Relaxed structures from a DFT study of β-Ga2O3 (C2/m) with Sb on 2.5% of the Ga sites (9.5×10²⁰ cm⁻³); periodic array of neutral dopants, site beside 6 O, at the undoped r2SCAN lattice

They can include metastable forms, forms that only their symmetry keeps from distorting, and reference structures, such as a clean host or a free molecule. Many lattices were held, and may come from another functional.

A doped cell (39 Ga, 60 O and 1 Sb atoms), relaxed in r2SCAN on the undoped crystal's lattice:
100
Lattice="4.7396 7.5993 5.6432 -4.7396 7.5993 -5.6432 -2.7772 0 11.2817" pbc="T T T"
Ga -4.044 7.595 -3.978
O -3.573 7.592 -2.209
Ga -3.92 9.123 -1.055
Ga -3.929 6.079 -1.048
O -2.027 3.018 -0.363
O -2.026 6.079 -0.361
O -2.027 9.141 -0.363
O -2.053 12.163 -0.328
O -4.049 7.63 0.323
Ga -2.189 4.55 1.023
Ga -2.189 7.609 1.023
Ga -2.217 10.641 1.052
O -0.304 13.679 1.349
O -0.308 1.513 1.389
O -0.306 4.536 1.378
O -0.306 7.623 1.378
O -0.308 10.646 1.389
Ga 0.712 3.025 1.665
Ga 0.639 6.079 1.665
Ga -5.294 7.652 1.699
Ga 0.712 9.134 1.665
Ga 0.696 12.164 1.665
O -2.588 3.043 2.201
O -2.57 6.079 2.184
O -2.588 9.116 2.201
O -2.579 12.161 2.207
O 1.14 3.035 3.445
O 1.182 6.079 3.422
O 1.14 9.124 3.445
O 1.166 12.167 3.434
O -4.904 7.615 3.482
Ga -2.089 3.043 3.97
Ga -2.11 6.079 3.964
Ga -2.089 9.116 3.97
Ga -2.088 12.142 3.969
O -1.09 1.528 4.268
O -1.101 4.569 4.254
O -1.101 7.59 4.254
O -1.09 10.631 4.268
O -1.117 13.679 4.281
Ga 0.805 4.56 4.592
Ga -5.325 6.079 4.596
Ga 0.805 7.599 4.592
Ga -5.307 9.125 4.611
Ga 0.819 10.635 4.589
O -3.45 12.029 5.238
O -3.409 3.063 5.297
O -3.424 6.079 5.291
O 2.687 7.595 5.315
O -3.409 9.096 5.297
O 0.641 3.044 5.995
O 0.641 6.079 5.984
O -5.497 7.581 5.99
O 0.641 9.115 5.995
O 0.69 12.129 5.966
Ga -3.591 4.588 6.68
Ga 2.52 6.079 6.699
Ga -3.591 7.571 6.68
Ga 2.523 9.118 6.695
Ga -3.586 10.558 6.681
O -1.67 1.499 7.035
O -1.681 4.569 7.016
O -1.681 7.59 7.016
O -1.67 10.66 7.035
O -1.412 13.679 7.055
Ga -0.696 3.043 7.294
Ga -0.673 6.079 7.306
Ga -0.696 9.116 7.294
Ga -0.555 12.107 7.343
O -3.959 3.096 7.841
O -3.966 6.079 7.845
O 2.16 7.597 7.85
O -3.959 9.063 7.841
O -4.094 11.904 7.965
O -0.224 3.025 9.063
O -0.194 6.079 9.081
O -0.224 9.134 9.063
O -0.165 12.143 9.125
Ga -3.48 3.036 9.608
Ga -3.477 6.079 9.61
Ga 2.651 7.616 9.612
Ga -3.48 9.123 9.608
Ga -3.488 12.113 9.683
O -2.507 13.679 9.806
O -2.463 1.538 9.938
O -2.489 4.555 9.89
O -2.489 7.603 9.89
O -2.463 10.621 9.938
Ga -0.593 4.538 10.206
Ga -0.593 7.621 10.206
Ga -0.567 10.633 10.254
O 1.29 7.73 10.881
O -0.752 3.015 11.627
O -0.859 6.079 11.581
O -0.752 9.144 11.627
O -0.757 12.177 11.633
Ga 1.154 9.2 12.324
Sb 1.17 6.079 12.464
O 0.646 7.855 13.609
Ga 1.252 7.645 15.327

A doped cell (39 Ga, 60 O and 1 Sb atoms), relaxed in r2SCAN on the undoped crystal's lattice:
100
Lattice="4.7396 7.5993 5.6432 -4.7396 7.5993 -5.6432 -2.7772 0 11.2817" pbc="T T T"
Ga -4.043 7.566 -3.981
O -3.551 7.597 -2.213
Ga -3.91 6.08 -1.063
Ga -3.896 9.115 -1.049
O -2.081 3.002 -0.369
O -2.046 6.079 -0.356
O -2.007 9.096 -0.346
O -2.015 12.136 -0.334
O -4.081 7.607 0.343
Ga -2.188 7.553 1.038
Ga -2.349 4.508 1.071
Ga -2.166 10.608 1.051
O -0.295 1.488 1.391
O -0.522 4.389 1.376
O -0.222 7.457 1.41
O -0.263 10.572 1.379
O -0.29 13.644 1.383
Ga 0.699 2.997 1.678
Sb 0.91 5.808 1.726
Ga -5.393 7.624 1.666
Ga 0.736 9.047 1.664
Ga 0.697 12.117 1.661
O -2.684 2.979 2.232
O -2.612 6.069 2.214
O -2.52 9.075 2.193
O -2.517 12.121 2.205
O -4.949 7.621 3.443
O 1.167 9.081 3.444
O 1.178 12.147 3.432
O 1.191 3.054 3.46
O 1.153 6.13 3.679
Ga -2.105 3.037 3.974
Ga -2.114 6.072 3.984
Ga -2.111 9.105 3.982
Ga -2.046 12.145 3.969
O -1.056 1.55 4.257
O -1.1 4.556 4.265
O -1.123 7.589 4.291
O -1.084 10.609 4.261
O -1.068 13.675 4.26
Ga -5.328 6.098 4.592
Ga -5.332 9.138 4.599
Ga 0.815 10.618 4.56
Ga 0.801 4.535 4.707
Ga 0.775 7.642 4.707
O -3.43 3.055 5.292
O -3.443 6.082 5.294
O 2.715 7.61 5.329
O -3.443 9.13 5.286
O -3.384 12.144 5.26
O 0.662 3.028 6.022
O -5.494 7.602 5.991
O 0.626 9.111 6.01
O 0.601 12.15 5.983
O 0.649 6.061 6.077
Ga -3.616 4.565 6.691
Ga 2.539 6.066 6.712
Ga -3.619 7.613 6.687
Ga 2.54 9.106 6.701
Ga -3.608 10.656 6.674
O -1.682 1.526 7.029
O -1.711 4.553 7.009
O -1.717 7.621 7.015
O -1.703 10.65 7.01
O -1.651 13.709 7.007
Ga -0.698 3.047 7.301
Ga -0.742 6.088 7.277
Ga -0.713 9.136 7.299
Ga -0.713 12.164 7.317
O -3.975 9.141 7.842
O -3.906 12.209 7.814
O -3.96 3.048 7.859
O -3.961 6.088 7.851
O 2.199 7.591 7.86
O -0.153 6.095 8.986
O -0.198 3.043 9.064
O -0.218 9.157 9.06
O -0.226 12.177 9.082
Ga -3.488 3.067 9.64
Ga -3.476 6.099 9.624
Ga 2.713 7.617 9.612
Ga -3.468 9.131 9.607
Ga -3.486 12.18 9.609
O -2.497 1.535 9.9
O -2.464 4.584 9.929
O -2.466 7.614 9.891
O -2.485 10.659 9.893
O -2.496 13.706 9.901
Ga -0.516 7.632 10.146
Ga -0.515 4.594 10.151
Ga -0.581 10.657 10.248
O 1.395 7.672 10.91
O -0.575 6.179 11.397
O -0.751 3.052 11.627
O -0.731 9.127 11.623
O -0.753 12.163 11.635
Ga 1.226 6.121 12.252
Ga 1.151 9.135 12.325
O 0.756 7.593 13.469
Ga 1.227 7.619 15.256
